Relaxed structures: InSe

In InSe, one In atom in 16 was replaced by Co or Cu. All runs used one cell of 32 atoms, in which the atoms and the lattice relaxed.

Co substituting for In in InSe (P63/mmc), 1 in 16, spin-polarized, relaxed in HSE06+D3 (VASP):
{"group": "P3m1", "cell": {"a": 8.062, "c": 16.981}, "sites": [["Co", "1a", 0, 0, 0.1549], ["In", "1a", 0, 0, 0.3198], ["In", "1c", "2/3", "1/3", 0.6685], ["In", "1c", "2/3", "1/3", 0.8329], ["In", "3d", 0.1665, 0.333, 0.669], ["In", "3d", 0.1666, 0.3332, 0.8332], ["In", "3d", 0.5026, 0.0053, 0.1684], ["In", "3d", 0.5033, 0.0065, 0.3313], ["Se", "1a", 0, 0, 0.5954], ["Se", "1a", 0, 0, 0.9064], ["Se", "1c", "2/3", "1/3", 0.0922], ["Se", "1c", "2/3", "1/3", 0.4095], ["Se", "3d", 0, 0.5, 0.9063], ["Se", "3d", 0.0006, 0.5003, 0.5954], ["Se", "3d", 0.1612, 0.3224, 0.1041], ["Se", "3d", 0.1631, 0.3261, 0.3991]]}

Co substituting for In in InSe (P63/mmc), 1 in 16, spin-polarized, relaxed in rVV10 (our DFT code):
{"group": "P3m1", "cell": {"a": 8.199, "c": 16.727}, "sites": [["Co", "1a", 0, 0, 0.1526], ["In", "1a", 0, 0, 0.3115], ["In", "1c", "2/3", "1/3", 0.6662], ["In", "1c", "2/3", "1/3", 0.8366], ["In", "3d", 0.1669, 0.3338, 0.6661], ["In", "3d", 0.1671, 0.3342, 0.8353], ["In", "3d", 0.5007, 0.0015, 0.3353], ["In", "3d", 0.5014, 0.0027, 0.1671], ["Se", "1a", 0, 0, 0.5895], ["Se", "1a", 0, 0, 0.9111], ["Se", "1c", "2/3", "1/3", 0.0888], ["Se", "1c", "2/3", "1/3", 0.4136], ["Se", "3d", 0.0003, 0.5001, 0.5887], ["Se", "3d", 0.0011, 0.5006, 0.9132], ["Se", "3d", 0.1561, 0.3121, 0.0998], ["Se", "3d", 0.1597, 0.3194, 0.4044]]}

Co substituting for In in InSe (P63/mmc), 1 in 16, spin-polarized, relaxed in r2SCAN+D3(BJ) (our DFT code):
{"group": "P3m1", "cell": {"a": 8.042, "c": 16.734}, "sites": [["Co", "1a", 0, 0, 0.1547], ["In", "1a", 0, 0, 0.3143], ["In", "1c", "2/3", "1/3", 0.6675], ["In", "1c", "2/3", "1/3", 0.8346], ["In", "3d", 0.1667, 0.3335, 0.6678], ["In", "3d", 0.1669, 0.3337, 0.8341], ["In", "3d", 0.502, 0.0039, 0.3331], ["In", "3d", 0.5021, 0.0042, 0.1679], ["Se", "1a", 0, 0, 0.5927], ["Se", "1a", 0, 0, 0.9087], ["Se", "1c", "2/3", "1/3", 0.0905], ["Se", "1c", "2/3", "1/3", 0.4114], ["Se", "3d", 0.0005, 0.5003, 0.5922], ["Se", "3d", 0.0006, 0.5003, 0.9097], ["Se", "3d", 0.1587, 0.3173, 0.1024], ["Se", "3d", 0.1611, 0.3222, 0.4014]]}

Cu substituting for In in InSe (P63/mmc), 1 in 16, relaxed in HSE06+D3 (VASP):
{"group": "P3m1", "cell": {"a": 8.095, "c": 16.792}, "sites": [["Cu", "1a", 0, 0, 0.1534], ["In", "1a", 0, 0, 0.3154], ["In", "1c", "2/3", "1/3", 0.6679], ["In", "1c", "2/3", "1/3", 0.8344], ["In", "3d", 0.1664, 0.3328, 0.6686], ["In", "3d", 0.1664, 0.3328, 0.8346], ["In", "3d", 0.5032, 0.0065, 0.1665], ["In", "3d", 0.5063, 0.0126, 0.3305], ["Se", "1a", 0, 0, 0.5944], ["Se", "1a", 0, 0, 0.9082], ["Se", "1c", "2/3", "1/3", 0.0897], ["Se", "1c", "2/3", "1/3", 0.4133], ["Se", "3d", 0.0003, 0.5001, 0.9078], ["Se", "3d", 0.001, 0.5005, 0.5945], ["Se", "3d", 0.1597, 0.3193, 0.1098], ["Se", "3d", 0.1613, 0.3227, 0.3955]]}

Cu substituting for In in InSe (P63/mmc), 1 in 16, relaxed in rVV10 (our DFT code):
{"group": "P3m1", "cell": {"a": 8.238, "c": 16.597}, "sites": [["Cu", "1a", 0, 0, 0.1513], ["In", "1a", 0, 0, 0.3109], ["In", "1c", "2/3", "1/3", 0.6654], ["In", "1c", "2/3", "1/3", 0.8372], ["In", "3d", 0.1667, 0.3333, 0.6662], ["In", "3d", 0.1668, 0.3336, 0.8369], ["In", "3d", 0.5004, 0.0007, 0.1649], ["In", "3d", 0.5018, 0.0035, 0.3343], ["Se", "1a", 0, 0, 0.5893], ["Se", "1a", 0, 0, 0.9131], ["Se", "1c", "2/3", "1/3", 0.0887], ["Se", "1c", "2/3", "1/3", 0.4142], ["Se", "3d", 0.0007, 0.5003, 0.9139], ["Se", "3d", 0.0011, 0.5005, 0.5887], ["Se", "3d", 0.1585, 0.317, 0.1018], ["Se", "3d", 0.16, 0.32, 0.4032]]}

Cu substituting for In in InSe (P63/mmc), 1 in 16, relaxed in r2SCAN+D3(BJ) (our DFT code):
{"group": "P3m1", "cell": {"a": 8.074, "c": 16.571}, "sites": [["Cu", "1a", 0, 0, 0.1521], ["In", "1a", 0, 0, 0.3095], ["In", "1c", "2/3", "1/3", 0.667], ["In", "1c", "2/3", "1/3", 0.8361], ["In", "3d", 0.1666, 0.3331, 0.6678], ["In", "3d", 0.1667, 0.3333, 0.8357], ["In", "3d", 0.502, 0.004, 0.1663], ["In", "3d", 0.5034, 0.0068, 0.3326], ["Se", "1a", 0, 0, 0.5922], ["Se", "1a", 0, 0, 0.9107], ["Se", "1c", "2/3", "1/3", 0.0893], ["Se", "1c", "2/3", "1/3", 0.4132], ["Se", "3d", 0.0007, 0.5004, 0.9112], ["Se", "3d", 0.001, 0.5005, 0.5919], ["Se", "3d", 0.1589, 0.3179, 0.1058], ["Se", "3d", 0.1597, 0.3194, 0.3987]]}
